Relaxed structures: Ti2NbAl9

One point defect at a time was put into Ti2NbAl9: Al vacancy (site 3 of 4); Ti vacancy; N interstitial. The perfect cell has 36 atoms. Its lattice was held, and the atoms relaxed.

A neutral Al vacancy (site 3 of 4) in Ti2NbAl9 (Immm), 36-atom cell, relaxed in r2SCAN:
35
Lattice="0 -8.5873 0 5.7321 4.2937 5.7376 -5.7321 -4.2937 5.7376" pbc="T T T"
Nb 0.002 0.001 0.005
Al 0.006 -6.439 1.91
Ti -1.906 -4.3 1.917
Al -0.025 -2.167 1.909
Al 1.911 -0.002 1.931
Ti -3.821 -8.593 3.832
Ti -0.001 -8.585 3.821
Al -1.896 -6.449 3.845
Al 1.911 -6.439 3.838
Al -0.004 -4.298 3.808
Al -1.942 -2.142 3.792
Al 1.911 -2.134 3.822
Al -3.821 -10.715 5.718
Al -1.904 -8.584 5.735
Al -3.821 -6.447 5.748
Nb -1.912 -4.293 5.742
Nb 1.911 -4.266 5.709
Al -0.012 -2.132 5.725
Al 3.833 -2.132 5.725
Al 1.911 0.022 5.746
Al 5.725 0.003 5.735
Al 0.065 -6.446 5.79
Al 3.757 2.142 5.79
Ti -3.821 -8.59 7.643
Al -1.886 -6.461 7.647
Al -1.917 -2.145 7.648
Al 0.022 -4.332 7.654
Al 3.799 -4.332 7.654
Al 1.911 -2.137 7.653
Ti -0.004 -0.006 7.655
Al -1.907 -8.592 9.545
Al 0.031 -6.436 9.53
Al 1.911 0.046 9.54
Ti -1.91 -4.291 9.558
Al -0.015 -2.156 9.583

A neutral Al vacancy (site 3 of 4) in Ti2NbAl9 (Immm), 36-atom cell, relaxed in PBEsol:
35
Lattice="0 -8.5764 0 5.7185 4.2882 5.725 -5.7185 -4.2882 5.725" pbc="T T T"
Nb 0.001 0.001 0.003
Al 0.003 -6.433 1.905
Ti -1.888 -4.311 1.913
Al -0.024 -2.163 1.904
Al 1.906 -0.001 1.925
Ti -3.812 -8.563 3.837
Ti -0.001 -8.574 3.812
Al -1.882 -6.442 3.846
Al 1.906 -6.431 3.83
Al -0.004 -4.293 3.8
Al -1.97 -2.14 3.752
Al 1.906 -2.128 3.815
Al -3.812 -10.701 5.704
Al -1.899 -8.573 5.722
Al -3.812 -6.436 5.732
Nb -1.908 -4.287 5.728
Nb 1.906 -4.248 5.687
Al -0.022 -2.129 5.703
Al 3.834 -2.129 5.703
Al 1.906 0.019 5.748
Al 5.711 0.004 5.722
Al 0.096 -6.438 5.812
Al 3.716 2.138 5.812
Ti -3.812 -8.578 7.627
Al -1.882 -6.451 7.629
Al 0.034 -4.322 7.639
Al 3.779 -4.322 7.639
Al -1.909 -2.145 7.63
Al 1.906 -2.135 7.635
Ti -0.018 -0.023 7.639
Al -1.903 -8.581 9.525
Al 0.064 -6.429 9.477
Ti -1.905 -4.286 9.537
Al 1.906 0.041 9.504
Al -0.025 -2.153 9.571

A neutral Ti vacancy in Ti2NbAl9 (Immm), 36-atom cell, relaxed in r2SCAN:
{"group": "Imm2", "cell": {"a": 8.587, "b": 11.464, "c": 11.475}, "sites": [["Al", "2b", 0, 0.5, 0.1696], ["Al", "2b", 0, 0.5, 0.4985], ["Al", "2b", 0, 0.5, 0.8332], ["Al", "4c", 0.2459, 0.5, 0.6635], ["Al", "4c", 0.2484, 0.5, 0.333], ["Al", "4c", 0.2495, 0, 0.5035], ["Al", "4d", 0, 0.1584, 0.1758], ["Al", "4d", 0, 0.1588, 0.4919], ["Al", "4d", 0, 0.1655, 0.8317], ["Al", "8e", 0.2479, 0.3332, 0.5001], ["Al", "8e", 0.2489, 0.1676, 0.6663], ["Al", "8e", 0.2497, 0.3302, 0.8335], ["Nb", "2a", 0, 0, 0.0006], ["Nb", "4d", 0, 0.3329, 0.0004], ["Ti", "2a", 0, 0, 0.6657], ["Ti", "4d", 0, 0.332, 0.3329], ["Ti", "4d", 0, 0.334, 0.6671]]}

A neutral Ti vacancy in Ti2NbAl9 (Immm), 36-atom cell, relaxed in PBEsol:
{"group": "Imm2", "cell": {"a": 8.576, "b": 11.437, "c": 11.45}, "sites": [["Al", "2b", 0, 0.5, 0.1697], ["Al", "2b", 0, 0.5, 0.4984], ["Al", "2b", 0, 0.5, 0.8332], ["Al", "4c", 0.2456, 0.5, 0.6635], ["Al", "4c", 0.2485, 0.5, 0.333], ["Al", "4c", 0.2499, 0, 0.5034], ["Al", "4d", 0, 0.1578, 0.1764], ["Al", "4d", 0, 0.1583, 0.4914], ["Al", "4d", 0, 0.1655, 0.8316], ["Al", "8e", 0.2479, 0.3331, 0.5002], ["Al", "8e", 0.249, 0.1677, 0.6662], ["Al", "8e", 0.2493, 0.3303, 0.8335], ["Nb", "2a", 0, 0, 0.0006], ["Nb", "4d", 0, 0.3327, 0.0005], ["Ti", "2a", 0, 0, 0.6658], ["Ti", "4d", 0, 0.3321, 0.3328], ["Ti", "4d", 0, 0.3339, 0.667]]}

A neutral N interstitial in Ti2NbAl9 (Immm), 36-atom cell, relaxed in r2SCAN:
{"group": "Imm2", "cell": {"a": 8.587, "b": 11.464, "c": 11.475}, "sites": [["Al", "2b", 0, 0.5, 0.1687], ["Al", "2b", 0, 0.5, 0.4959], ["Al", "2b", 0, 0.5, 0.8359], ["Al", "4c", 0.2441, 0, 0.1673], ["Al", "4c", 0.2476, 0, 0.4991], ["Al", "4c", 0.2493, 0.5, 0.3343], ["Al", "4d", 0, 0.1635, 0.4966], ["Al", "4d", 0, 0.1639, 0.8347], ["Al", "4d", 0, 0.1699, 0.1684], ["Al", "8e", 0.2472, 0.1691, 0.333], ["Al", "8e", 0.2488, 0.1642, 0.6671], ["Al", "8e", 0.2494, 0.3305, 0.4999], ["N", "2b", 0, 0.5, 0.6665], ["Nb", "2a", 0, 0, 0.0038], ["Nb", "4d", 0, 0.3337, 0.9995], ["Ti", "2a", 0, 0, 0.3294], ["Ti", "2a", 0, 0, 0.6666], ["Ti", "4d", 0, 0.3256, 0.6659], ["Ti", "4d", 0, 0.3335, 0.3342]]}

A neutral N interstitial in Ti2NbAl9 (Immm), 36-atom cell, relaxed in PBEsol:
{"group": "Imm2", "cell": {"a": 8.576, "b": 11.437, "c": 11.45}, "sites": [["Al", "2a", 0, 0, 0.1687], ["Al", "2a", 0, 0, 0.495], ["Al", "2a", 0, 0, 0.8368], ["Al", "4c", 0.2437, 0.5, 0.1673], ["Al", "4c", 0.2473, 0.5, 0.4995], ["Al", "4c", 0.2496, 0, 0.3339], ["Al", "4d", 0, 0.3302, 0.1684], ["Al", "4d", 0, 0.3359, 0.8344], ["Al", "4d", 0, 0.3363, 0.4969], ["Al", "8e", 0.2474, 0.3311, 0.3332], ["Al", "8e", 0.2486, 0.3355, 0.667], ["Al", "8e", 0.2493, 0.1691, 0.4998], ["N", "2a", 0, 0, 0.6665], ["Nb", "2b", 0, 0.5, 0.0037], ["Nb", "4d", 0, 0.1664, 0.9997], ["Ti", "2b", 0, 0.5, 0.3296], ["Ti", "2b", 0, 0.5, 0.6666], ["Ti", "4d", 0, 0.1666, 0.334], ["Ti", "4d", 0, 0.1738, 0.666]]}
